Relaxed structures: TiTa2Cr

In TiTa2Cr, every Cr atom was replaced by Mn or W. Each began in the structure of TiTa2Cr, and the atoms and the lattice relaxed within its symmetry.

TiTa2Cr (P4/mmm), relaxed in LDA (GPAW):
{"group": "P4/mmm", "cell": {"a": 3.06, "c": 6.5}, "sites": [["Cr", "1b", 0, 0, 0.5], ["Ta", "2h", 0.5, 0.5, 0.2719], ["Ti", "1a", 0, 0, 0]]}

TiTa2Cr (P4/mmm), relaxed in revTPSS (VASP):
{"group": "P4/mmm", "cell": {"a": 3.091, "c": 6.603}, "sites": [["Cr", "1b", 0, 0, 0.5], ["Ta", "2h", 0.5, 0.5, 0.2735], ["Ti", "1a", 0, 0, 0]]}

TiTa2Cr (P4/mmm), relaxed in MS1 (VASP):
{"group": "P4/mmm", "cell": {"a": 3.084, "c": 6.705}, "sites": [["Cr", "1b", 0, 0, 0.5], ["Ta", "2h", 0.5, 0.5, 0.2777], ["Ti", "1a", 0, 0, 0]]}

TiTa2Cr (P4/mmm), relaxed in HISS+SOC (our DFT code):
{"group": "P4/mmm", "cell": {"a": 3.096, "c": 6.766}, "sites": [["Cr", "1b", 0, 0, 0.5], ["Ta", "2h", 0.5, 0.5, 0.2793], ["Ti", "1a", 0, 0, 0]]}

TiTa2Mn (P4/mmm), relaxed in PBEsol (our DFT code):
{"group": "P4/mmm", "cell": {"a": 3.05, "c": 6.616}, "sites": [["Mn", "1b", 0, 0, 0.5], ["Ta", "2h", 0.5, 0.5, 0.2735], ["Ti", "1a", 0, 0, 0]]}

TiTa2Mn (P4/mmm), relaxed in LDA (GPAW):
{"group": "P4/mmm", "cell": {"a": 3.025, "c": 6.533}, "sites": [["Mn", "1b", 0, 0, 0.5], ["Ta", "2h", 0.5, 0.5, 0.2726], ["Ti", "1a", 0, 0, 0]]}

TiTa2Mn (P4/mmm), relaxed in revTPSS (VASP):
{"group": "P4/mmm", "cell": {"a": 3.052, "c": 6.646}, "sites": [["Mn", "1b", 0, 0, 0.5], ["Ta", "2h", 0.5, 0.5, 0.2743], ["Ti", "1a", 0, 0, 0]]}

TiTa2Mn (P4/mmm), relaxed in MS1 (VASP):
{"group": "P4/mmm", "cell": {"a": 3.046, "c": 6.726}, "sites": [["Mn", "1b", 0, 0, 0.5], ["Ta", "2h", 0.5, 0.5, 0.2772], ["Ti", "1a", 0, 0, 0]]}

TiTa2Mn (P4/mmm), relaxed in HSE06 (our DFT code):
{"group": "P4/mmm", "cell": {"a": 3.059, "c": 6.782}, "sites": [["Mn", "1b", 0, 0, 0.5], ["Ta", "2h", 0.5, 0.5, 0.2784], ["Ti", "1a", 0, 0, 0]]}

TiTa2Mn (P4/mmm), relaxed in HISS+SOC (our DFT code):
{"group": "P4/mmm", "cell": {"a": 3.062, "c": 6.767}, "sites": [["Mn", "1b", 0, 0, 0.5], ["Ta", "2h", 0.5, 0.5, 0.2782], ["Ti", "1a", 0, 0, 0]]}

TiTa2W (P4/mmm), relaxed in LDA (GPAW):
{"group": "P4/mmm", "cell": {"a": 3.184, "c": 6.446}, "sites": [["Ta", "2h", 0.5, 0.5, 0.2585], ["Ti", "1a", 0, 0, 0], ["W", "1b", 0, 0, 0.5]]}

TiTa2W (P4/mmm), relaxed in revTPSS (VASP):
{"group": "P4/mmm", "cell": {"a": 3.212, "c": 6.528}, "sites": [["Ta", "2h", 0.5, 0.5, 0.2602], ["Ti", "1a", 0, 0, 0], ["W", "1b", 0, 0, 0.5]]}

TiTa2W (P4/mmm), relaxed in MS1 (VASP):
{"group": "P4/mmm", "cell": {"a": 3.216, "c": 6.559}, "sites": [["Ta", "2h", 0.5, 0.5, 0.2628], ["Ti", "1a", 0, 0, 0], ["W", "1b", 0, 0, 0.5]]}

TiTa2W (P4/mmm), relaxed in HISS+SOC (our DFT code):
{"group": "P4/mmm", "cell": {"a": 3.236, "c": 6.6}, "sites": [["Ta", "2h", 0.5, 0.5, 0.2645], ["Ti", "1a", 0, 0, 0], ["W", "1b", 0, 0, 0.5]]}

TiTa2W (P4/mmm), held on the lattice of TiTa2Cr, relaxed in r2SCAN (our DFT code):
{"group": "P4/mmm", "cell": {"a": 3.109, "c": 6.664}, "sites": [["Ta", "2h", 0.5, 0.5, 0.2597], ["Ti", "1a", 0, 0, 0], ["W", "1b", 0, 0, 0.5]]}

TiTa2W (P4/mmm), held on the lattice of TiTa2Cr, relaxed in PBEsol (our DFT code):
{"group": "P4/mmm", "cell": {"a": 3.089, "c": 6.573}, "sites": [["Ta", "2h", 0.5, 0.5, 0.2569], ["Ti", "1a", 0, 0, 0], ["W", "1b", 0, 0, 0.5]]}

TiTa2W (P4/mmm), held on the lattice of TiTa2Cr, relaxed in LDA (GPAW):
{"group": "P4/mmm", "cell": {"a": 3.06, "c": 6.5}, "sites": [["Ta", "2h", 0.5, 0.5, 0.2557], ["Ti", "1a", 0, 0, 0], ["W", "1b", 0, 0, 0.5]]}

TiTa2W (P4/mmm), held on the lattice of TiTa2Cr, relaxed in revTPSS (VASP):
{"group": "P4/mmm", "cell": {"a": 3.091, "c": 6.603}, "sites": [["Ta", "2h", 0.5, 0.5, 0.258], ["Ti", "1a", 0, 0, 0], ["W", "1b", 0, 0, 0.5]]}

TiTa2W (P4/mmm), held on the lattice of TiTa2Cr, relaxed in MS1 (VASP):
{"group": "P4/mmm", "cell": {"a": 3.084, "c": 6.705}, "sites": [["Ta", "2h", 0.5, 0.5, 0.261], ["Ti", "1a", 0, 0, 0], ["W", "1b", 0, 0, 0.5]]}

TiTa2W (P4/mmm), held on the lattice of TiTa2Cr, relaxed in HSE06 (our DFT code):
{"group": "P4/mmm", "cell": {"a": 3.094, "c": 6.751}, "sites": [["Ta", "2h", 0.5, 0.5, 0.2618], ["Ti", "1a", 0, 0, 0], ["W", "1b", 0, 0, 0.5]]}

TiTa2W (P4/mmm), held on the lattice of TiTa2Cr, relaxed in HISS+SOC (our DFT code):
{"group": "P4/mmm", "cell": {"a": 3.096, "c": 6.766}, "sites": [["Ta", "2h", 0.5, 0.5, 0.2626], ["Ti", "1a", 0, 0, 0], ["W", "1b", 0, 0, 0.5]]}
